Relaxed structures: Ca5Mg

One point defect at a time was put into Ca5Mg: Ca vacancy (site 2 of 3); Mg-on-Ca antisite (site 2 of 3); H interstitial. The perfect cell has 24 atoms. Its lattice was held, and the atoms relaxed.

Ca5Mg (P-6m2), relaxed in r2SCAN:
{"group": "P-6m2", "cell": {"a": 3.876, "c": 18.474}, "sites": [["Ca", "1a", 0, 0, 0], ["Ca", "2g", 0, 0, 0.3539], ["Ca", "2h", "1/3", "2/3", 0.1771], ["Mg", "1d", "1/3", "2/3", 0.5]]}

Ca5Mg (P-6m2), relaxed in r2SCAN+D3(BJ):
{"group": "P-6m2", "cell": {"a": 3.844, "c": 18.345}, "sites": [["Ca", "1a", 0, 0, 0], ["Ca", "2g", 0, 0, 0.3535], ["Ca", "2h", "1/3", "2/3", 0.1769], ["Mg", "1d", "1/3", "2/3", 0.5]]}

A neutral Ca vacancy (site 2 of 3) in Ca5Mg (P-6m2), 24-atom cell, relaxed in r2SCAN:
{"group": "P3", "cell": {"a": 7.753, "c": 18.474}, "sites": [["Ca", "1a", 0, 0, 0.1822], ["Ca", "1a", 0, 0, 0.8153], ["Ca", "1b", "1/3", "2/3", 0.0019], ["Ca", "1b", "1/3", "2/3", 0.6541], ["Ca", "3d", 0.327, 0.0498, 0.3663], ["Ca", "3d", 0.3327, 0.1614, 0.0008], ["Ca", "3d", 0.3345, 0.1375, 0.6336], ["Ca", "3d", 0.484, 0.4819, 0.1796], ["Ca", "3d", 0.4949, 0.4925, 0.8217], ["Mg", "1a", 0, 0, 0.4966], ["Mg", "3d", 0.0951, 0.6602, 0.496]]}

A neutral Ca vacancy (site 2 of 3) in Ca5Mg (P-6m2), 24-atom cell, relaxed in PBEsol:
{"group": "P3", "cell": {"a": 7.591, "c": 18.203}, "sites": [["Ca", "1a", 0, 0, 0.1805], ["Ca", "1a", 0, 0, 0.8176], ["Ca", "1b", "1/3", "2/3", 0.0019], ["Ca", "1b", "1/3", "2/3", 0.6536], ["Ca", "3d", 0.3242, 0.0515, 0.3633], ["Ca", "3d", 0.3329, 0.1622, 0.0008], ["Ca", "3d", 0.3345, 0.1422, 0.6377], ["Ca", "3d", 0.4844, 0.4825, 0.1787], ["Ca", "3d", 0.4958, 0.4939, 0.8224], ["Mg", "1a", 0, 0, 0.4978], ["Mg", "3d", 0.0812, 0.6434, 0.4947]]}

A neutral Ca vacancy (site 2 of 3) in Ca5Mg (P-6m2), 24-atom cell, relaxed in r2SCAN+D3(BJ):
{"group": "P3", "cell": {"a": 7.688, "c": 18.345}, "sites": [["Ca", "1a", 0, 0, 0.1821], ["Ca", "1a", 0, 0, 0.8153], ["Ca", "1b", "1/3", "2/3", 0.002], ["Ca", "1b", "1/3", "2/3", 0.6543], ["Ca", "3d", 0.3271, 0.0483, 0.3656], ["Ca", "3d", 0.3327, 0.161, 0.0008], ["Ca", "3d", 0.3349, 0.1371, 0.6339], ["Ca", "3d", 0.4829, 0.4811, 0.18], ["Ca", "3d", 0.4946, 0.4921, 0.8218], ["Mg", "1a", 0, 0, 0.4965], ["Mg", "3d", 0.0921, 0.6567, 0.496]]}

A neutral Mg-on-Ca antisite (site 2 of 3) in Ca5Mg (P-6m2), 24-atom cell, relaxed in r2SCAN:
{"group": "P3", "cell": {"a": 7.753, "c": 18.474}, "sites": [["Ca", "1a", 0, 0, 0.1825], ["Ca", "1a", 0, 0, 0.8171], ["Ca", "1b", "1/3", "2/3", 0.0052], ["Ca", "1b", "1/3", "2/3", 0.6541], ["Ca", "3d", 0.0021, 0.5129, 0.1867], ["Ca", "3d", 0.3329, 0.1083, 0.3662], ["Ca", "3d", 0.333, 0.1631, 0.0033], ["Ca", "3d", 0.3354, 0.1423, 0.6341], ["Ca", "3d", 0.4962, 0.4942, 0.8238], ["Mg", "1a", 0, 0, 0.5001], ["Mg", "1b", "1/3", "2/3", 0.3421], ["Mg", "3d", 0.0998, 0.6596, 0.4922]]}

A neutral Mg-on-Ca antisite (site 2 of 3) in Ca5Mg (P-6m2), 24-atom cell, relaxed in PBEsol:
{"group": "P3", "cell": {"a": 7.591, "c": 18.203}, "sites": [["Ca", "1a", 0, 0, 0.1801], ["Ca", "1a", 0, 0, 0.8202], ["Ca", "1b", "1/3", "2/3", 0.0048], ["Ca", "1b", "1/3", "2/3", 0.6546], ["Ca", "3d", 0.0023, 0.5113, 0.1844], ["Ca", "3d", 0.3319, 0.1169, 0.3607], ["Ca", "3d", 0.3331, 0.1639, 0.003], ["Ca", "3d", 0.3351, 0.1473, 0.6395], ["Ca", "3d", 0.4969, 0.4954, 0.825], ["Mg", "1a", 0, 0, 0.5003], ["Mg", "1b", "1/3", "2/3", 0.3418], ["Mg", "3d", 0.0737, 0.6189, 0.4934]]}

A neutral Mg-on-Ca antisite (site 2 of 3) in Ca5Mg (P-6m2), 24-atom cell, relaxed in r2SCAN+D3(BJ):
{"group": "P3", "cell": {"a": 7.688, "c": 18.345}, "sites": [["Ca", "1a", 0, 0, 0.1824], ["Ca", "1a", 0, 0, 0.8171], ["Ca", "1b", "1/3", "2/3", 0.0052], ["Ca", "1b", "1/3", "2/3", 0.6544], ["Ca", "3d", 0.0019, 0.5131, 0.1866], ["Ca", "3d", 0.3329, 0.1629, 0.0033], ["Ca", "3d", 0.3331, 0.109, 0.3654], ["Ca", "3d", 0.3358, 0.1418, 0.6345], ["Ca", "3d", 0.4959, 0.4938, 0.8239], ["Mg", "1a", 0, 0, 0.5001], ["Mg", "1b", "1/3", "2/3", 0.3422], ["Mg", "3d", 0.0956, 0.6534, 0.4924]]}

A neutral H interstitial in Ca5Mg (P-6m2), 24-atom cell, relaxed in r2SCAN:
{"group": "P3m1", "cell": {"a": 7.753, "c": 18.474}, "sites": [["Ca", "1a", 0, 0, 0.337], ["Ca", "1a", 0, 0, 0.652], ["Ca", "1a", 0, 0, 0.9956], ["Ca", "1c", "2/3", "1/3", 0.1795], ["Ca", "1c", "2/3", "1/3", 0.8202], ["Ca", "3d", 0.0009, 0.5005, 0.6409], ["Ca", "3d", 0.1619, 0.3237, 0.1767], ["Ca", "3d", 0.1677, 0.3353, 0.8218], ["Ca", "3d", 0.5001, 0.0002, 0.3567], ["Ca", "3d", 0.5005, 0.001, 0.0003], ["H", "1a", 0, 0, 0.2121], ["Mg", "1c", "2/3", "1/3", 0.4991], ["Mg", "3d", 0.1453, 0.2906, 0.4973]]}

A neutral H interstitial in Ca5Mg (P-6m2), 24-atom cell, relaxed in PBEsol:
{"group": "P3m1", "cell": {"a": 7.591, "c": 18.203}, "sites": [["Ca", "1a", 0, 0, 0.3372], ["Ca", "1a", 0, 0, 0.6512], ["Ca", "1a", 0, 0, 0.9965], ["Ca", "1c", "2/3", "1/3", 0.1777], ["Ca", "1c", "2/3", "1/3", 0.8218], ["Ca", "3d", 0.0006, 0.5003, 0.6438], ["Ca", "3d", 0.1626, 0.3251, 0.1758], ["Ca", "3d", 0.1673, 0.3347, 0.8225], ["Ca", "3d", 0.5002, 0.0004, 0.354], ["Ca", "3d", 0.5005, 0.001, 0], ["H", "1a", 0, 0, 0.2118], ["Mg", "1c", "2/3", "1/3", 0.499], ["Mg", "3d", 0.1515, 0.3029, 0.4975]]}

A neutral H interstitial in Ca5Mg (P-6m2), 24-atom cell, relaxed in r2SCAN+D3(BJ):
{"group": "P3m1", "cell": {"a": 7.688, "c": 18.345}, "sites": [["Ca", "1a", 0, 0, 0.3369], ["Ca", "1a", 0, 0, 0.6521], ["Ca", "1a", 0, 0, 0.9959], ["Ca", "1c", "2/3", "1/3", 0.1792], ["Ca", "1c", "2/3", "1/3", 0.8204], ["Ca", "3d", 0.001, 0.5005, 0.6415], ["Ca", "3d", 0.1623, 0.3246, 0.1765], ["Ca", "3d", 0.1677, 0.3353, 0.822], ["Ca", "3d", 0.5001, 0.0001, 0.3562], ["Ca", "3d", 0.5005, 0.001, 0.0002], ["H", "1a", 0, 0, 0.2118], ["Mg", "1c", "2/3", "1/3", 0.4991], ["Mg", "3d", 0.1465, 0.2931, 0.4973]]}
